Relaxed structures: In3Al4AsSb6

One point defect at a time was put into In3Al4AsSb6: In vacancy (next to 1 As and 3 Sb); Sb interstitial; Cu interstitial. The perfect cell has 42 atoms. Its lattice was held, and the atoms relaxed.

A neutral In vacancy (next to 1 As and 3 Sb) in In3Al4AsSb6 (R3m), 42-atom cell, spin-polarized, relaxed in r2SCAN:
41
Lattice="6.6547 -3.8421 0 -6.6547 -3.8421 0 2.2182 -1.2807 -25.385" pbc="T T T"
Sb -4.433 -5.121 -22.698
Sb -0.003 -5.121 -22.7
Sb 4.437 -5.127 -22.698
Al -2.218 -3.843 -21.805
Al 2.219 -3.842 -21.828
Al 6.655 -3.842 -21.828
Sb -2.218 -3.842 -19.098
Sb 2.219 -3.842 -19.133
Sb 6.655 -3.842 -19.133
Al 2.206 -6.397 -18.237
Al 0.013 -2.555 -18.237
Al 4.437 -2.576 -18.237
Sb 2.198 -6.392 -15.559
Sb 0.023 -2.55 -15.559
Sb 4.438 -2.586 -15.559
In 4.437 -5.154 -14.382
In -4.409 -5.108 -14.382
In -0.025 -5.108 -14.381
Sb 4.436 -5.635 -11.58
Sb -3.993 -4.867 -11.58
Sb -0.446 -4.865 -11.577
In 2.218 -3.842 -10.819
In 6.654 -3.842 -10.819
As -2.218 -3.842 -8.283
As 2.218 -3.842 -8.129
As 6.654 -3.842 -8.129
In -2.218 -6.353 -7.349
In 2.262 -6.429 -7.349
In -0.043 -2.587 -7.349
Sb -2.22 -6.398 -4.453
Sb 2.221 -6.405 -4.451
Sb -0.005 -2.563 -4.453
Al -0.003 -5.121 -3.599
Al 4.436 -5.122 -3.599
Al 2.217 -1.28 -3.599
Sb 0 -5.123 -0.888
Sb 4.437 -5.121 -0.888
Sb 2.217 -1.282 -0.888
Al 0.002 -7.683 -0.015
Al -2.22 -3.841 -0.018
Al 2.218 -3.844 -0.015

A neutral In vacancy (next to 1 As and 3 Sb) in In3Al4AsSb6 (R3m), 42-atom cell, spin-polarized, relaxed in PBEsol (doubtful: it relaxed to a cell whose proportions differ from the given one's by over 8%):
41
Lattice="6.629 -3.8273 0 -6.629 -3.8273 0 2.2097 -1.2758 -25.2763" pbc="T T T"
Sb -4.414 -5.101 -22.602
Sb -0.003 -5.101 -22.607
Sb 4.42 -5.109 -22.602
Al -2.208 -3.828 -21.701
Al 2.21 -3.828 -21.732
Al 6.63 -3.827 -21.732
Sb -2.208 -3.828 -18.995
Sb 2.21 -3.828 -19.04
Sb 6.63 -3.827 -19.04
Al 2.196 -6.371 -18.137
Al 4.42 -2.569 -18.137
Al 0.016 -2.543 -18.137
Sb 2.185 -6.364 -15.459
Sb 4.423 -2.587 -15.459
Sb 0.033 -2.537 -15.459
In -4.38 -5.085 -14.267
In -0.031 -5.085 -14.266
In 4.423 -5.146 -14.267
Sb 4.422 -5.677 -11.473
Sb -3.921 -4.818 -11.473
Sb -0.498 -4.816 -11.473
In 0.002 -7.654 -10.772
In 2.21 -3.829 -10.772
As -2.213 -3.825 -8.413
As 2.206 -3.825 -8.091
As 6.625 -3.825 -8.091
In 2.281 -6.42 -7.355
In -2.213 -6.289 -7.355
In -0.079 -2.593 -7.355
Sb -2.212 -6.37 -4.469
Sb 2.214 -6.381 -4.467
Sb -0.009 -2.554 -4.469
Al -0.001 -5.102 -3.611
Al 4.418 -5.1 -3.611
Al 2.206 -1.276 -3.611
Sb 0 -5.103 -0.902
Sb 4.419 -5.099 -0.902
Sb 2.206 -1.278 -0.902
Al 0.001 -7.653 -0.025
Al -2.213 -3.825 -0.032
Al 2.209 -3.829 -0.025

A neutral Sb interstitial in In3Al4AsSb6 (R3m), 42-atom cell, relaxed in r2SCAN:
43
Lattice="6.6547 -3.8421 0 -6.6547 -3.8421 0 2.2182 -1.2807 -25.385" pbc="T T T"
Al -0.102 -5.091 -25.37
Al 4.334 -5.088 -25.372
Al 8.761 -5.086 -25.371
Sb -0.127 -5.064 -22.7
Sb 4.308 -5.068 -22.705
Sb 2.073 -1.216 -22.711
Al -2.363 -3.791 -21.88
Al 2.093 -3.771 -21.877
Al 6.513 -3.778 -21.849
Sb -2.422 -3.798 -19.222
Sb 2.072 -3.753 -19.213
Sb 6.459 -3.754 -19.168
Al -0.192 -2.531 -18.393
Al 2.051 -6.297 -18.316
Al 4.264 -2.493 -18.227
In 1.819 -1.218 -16.59
Sb -0.39 -3.325 -15.781
Sb 2.636 -6.024 -15.669
Sb -2.218 -6.086 -15.515
In 5.179 -4.944 -14.438
Sb 2.024 -3.571 -14.335
In 0.904 -7.283 -13.778
Sb 0.001 -5.271 -11.822
Sb 4.494 -5.125 -11.658
Sb 2.1 -1.307 -11.698
In -2.25 -3.927 -10.759
In 2.151 -3.941 -10.648
In 6.651 -3.844 -10.365
As -2.235 -3.888 -8.081
As 2.191 -3.878 -8.004
As 6.612 -3.878 -7.784
In 2.231 -6.433 -7.168
In -0.043 -2.643 -7.156
In 4.367 -2.559 -7.145
Sb 2.161 -6.398 -4.33
Sb -0.073 -2.568 -4.321
Sb 4.352 -2.548 -4.314
Al -0.071 -5.122 -3.497
Al 4.366 -5.114 -3.495
Al 2.136 -1.27 -3.487
Sb -0.098 -5.094 -0.829
Sb 4.335 -5.092 -0.828
Sb 2.112 -1.246 -0.819

A neutral Sb interstitial in In3Al4AsSb6 (R3m), 42-atom cell, relaxed in PBEsol:
43
Lattice="6.629 -3.8273 0 -6.629 -3.8273 0 2.2097 -1.2758 -25.2763" pbc="T T T"
Al -0.089 -5.066 -25.252
Al 4.333 -5.065 -25.252
Al 8.74 -5.056 -25.257
Sb -4.536 -5.02 -22.598
Sb -0.097 -5.035 -22.58
Sb 4.323 -5.044 -22.586
Al 2.12 -3.74 -21.772
Al -0.114 -7.58 -21.721
Al -2.322 -3.769 -21.748
Sb -2.385 -3.775 -19.084
Sb 2.108 -3.706 -19.112
Sb -0.17 -7.554 -19.037
Al -0.148 -2.509 -18.273
Al 2.064 -6.239 -18.235
Al -2.348 -6.294 -18.066
In 1.859 -1.23 -16.483
Sb -0.339 -3.414 -15.693
Sb 2.601 -5.977 -15.594
Sb -2.15 -6.051 -15.351
In 5.122 -5.023 -14.437
Sb 2.03 -3.541 -14.131
In 0.829 -7.28 -13.794
Sb -0.029 -5.218 -11.877
Sb 4.411 -5.096 -11.665
Sb 2.029 -1.332 -11.707
In -2.288 -3.919 -10.773
In 2.087 -3.94 -10.568
In 6.565 -3.805 -10.388
As -2.256 -3.884 -8.098
As 2.159 -3.874 -7.95
As 6.563 -3.865 -7.805
In 2.2 -6.43 -7.162
In -0.08 -2.633 -7.164
In 4.34 -2.549 -7.14
Sb 2.149 -6.378 -4.33
Sb -0.079 -2.555 -4.331
Sb 4.333 -2.536 -4.314
Al -0.071 -5.098 -3.496
Al 4.346 -5.094 -3.491
Al 2.123 -1.267 -3.479
Sb -0.085 -5.064 -0.829
Sb 4.331 -5.067 -0.825
Sb 2.114 -1.237 -0.812

A neutral Cu interstitial in In3Al4AsSb6 (R3m), 42-atom cell, relaxed in r2SCAN:
43
Lattice="6.6547 -3.8421 0 -6.6547 -3.8421 0 2.2182 -1.2807 -25.385" pbc="T T T"
Sb -4.43 -5.114 -22.724
Sb 0.006 -5.113 -22.723
Sb 4.442 -5.114 -22.723
Al 0.005 -7.675 -21.878
Al -2.213 -3.833 -21.879
Al 2.224 -3.832 -21.879
Sb 0.003 -7.673 -19.205
Sb -2.219 -3.829 -19.206
Sb 2.218 -3.829 -19.206
Al -2.218 -6.391 -18.367
Al 2.217 -6.39 -18.367
Al -0.001 -2.548 -18.367
Sb -2.219 -6.39 -15.704
Sb 2.225 -6.392 -15.709
Sb 0.004 -2.554 -15.709
In -4.439 -5.109 -14.658
In 0.004 -5.114 -14.66
In 4.442 -5.111 -14.66
Sb -4.445 -5.105 -11.829
Sb 0.02 -5.105 -11.829
Sb 4.442 -5.129 -11.829
Cu -2.213 -6.394 -11.536
In 0.024 -7.685 -10.61
In -2.213 -3.81 -10.609
In 2.204 -3.843 -10.609
As 0.011 -7.678 -7.995
As -2.214 -3.827 -7.993
As 2.219 -3.834 -7.993
In -2.213 -6.394 -7.216
In 2.22 -6.391 -7.188
In 0.001 -2.55 -7.188
Sb -2.206 -6.398 -4.369
Sb 2.23 -6.397 -4.356
Sb 0.012 -2.556 -4.356
Al -4.422 -5.118 -3.525
Al 0.008 -5.119 -3.525
Al 4.448 -5.113 -3.525
Sb -4.428 -5.115 -0.855
Sb 0.009 -5.115 -0.855
Sb 4.446 -5.115 -0.855
Al 0.007 -7.676 -0.008
Al -2.21 -3.834 -0.008
Al 2.227 -3.834 -0.008

A neutral Cu interstitial in In3Al4AsSb6 (R3m), 42-atom cell, relaxed in PBEsol (doubtful: it relaxed to a cell whose proportions differ from the given one's by over 8%):
43
Lattice="6.629 -3.8273 0 -6.629 -3.8273 0 2.2097 -1.2758 -25.2763" pbc="T T T"
Sb -4.416 -5.092 -22.621
Sb 0.002 -5.093 -22.621
Sb 4.423 -5.091 -22.621
Al 0.004 -7.644 -21.786
Al -2.207 -3.815 -21.787
Al 2.211 -3.817 -21.787
Sb 0.002 -7.643 -19.118
Sb -2.209 -3.812 -19.119
Sb 2.208 -3.816 -19.119
Al -2.21 -6.366 -18.298
Al 2.21 -6.366 -18.288
Al 0 -2.539 -18.288
Sb -2.209 -6.366 -15.64
Sb 2.211 -6.366 -15.628
Sb 0.001 -2.54 -15.628
In -4.414 -5.093 -14.588
In -0.004 -5.094 -14.588
In 4.421 -5.085 -14.588
Sb -4.435 -5.082 -11.773
Sb 0.036 -5.08 -11.773
Sb 4.429 -5.127 -11.773
Cu -2.199 -6.372 -11.593
In 0.012 -7.649 -10.565
In -2.2 -3.819 -10.561
In 2.218 -3.821 -10.561
As 0.007 -7.646 -7.955
As -2.2 -3.823 -7.952
As 2.222 -3.819 -7.952
In -2.2 -6.372 -7.164
In 2.219 -6.372 -7.165
In 0.01 -2.544 -7.165
Sb -2.2 -6.372 -4.339
Sb 2.218 -6.371 -4.345
Sb 0.009 -2.544 -4.345
Al -4.411 -5.095 -3.513
Al 0.008 -5.095 -3.512
Al 4.428 -5.095 -3.512
Sb -4.416 -5.092 -0.851
Sb 0.005 -5.092 -0.849
Sb 4.424 -5.094 -0.849
Al 0.004 -7.644 -0.008
Al -2.206 -3.818 -0.008
Al 2.214 -3.816 -0.008
